Computed properties of SbAl2P3 (P3m1)

This crystal was built from InAl2P3 (P3m1; itself made from AlP by substitution) by replacing In by Sb.

The geometry is from PBEsol (VASP, 450 eV cutoff) under symmetry constraints. Values from the machine-learned potential MACE-MPA-0 follow a separate relaxation.

Computing times, on virtual CPUs of a shared server
Method | k-points | One run
PBEsol (VASP) | 10×10×4 | 80 s on 1 CPU
r2SCAN (VASP) | 10×10×4 | 2.3 min on 2 CPUs
HSE06 (VASP) | 6×6×2 | 4.6 min on 4 CPUs
MACE-MPA-0 | n/a | under 1 s on 1 CPU
One run is the wall time to compute the 6-atom cell from scratch, at fixed geometry with those k-points, plus any analysis of its bands, orbitals and charges, which differs between methods.

A machine-learned potential finds that this structure, once disturbed, distorts and gains at least 94 meV per atom. The density of states is a broadened average over interpolated bands, and can be 20% or more from the value at the Fermi level itself. The formation energy's elemental references include orthorhombic P.

Method | Formation energy (eV/atom) | Volume per atom (Å³) | Density of states at E_F (states/eV per atom) | Highest phonon at Γ (cm⁻¹)
PBEsol | −0.160 | 23.29 | 0.29 | 452
MACE-MPA-0 | −0.273 | 23.44 | n/a | 412

It has no band gap in PBEsol, and the states at the Fermi level are mainly P p.

At 0 K, PBEsol finds it unstable against strain.

The crystal is trigonal (P3m1). Its primitive cell in fractional coordinates:
a, b, c = 3.871, 3.871, 10.769 Å; α, β, γ = 90°, 90°, 120°
Al 0 0 0.977
Al 0.3333 0.6667 0.6854
P 0.6667 0.3333 0.0438
P 0.3333 0.6667 0.4608
P 0 0 0.7506
Sb 0.6667 0.3333 0.3323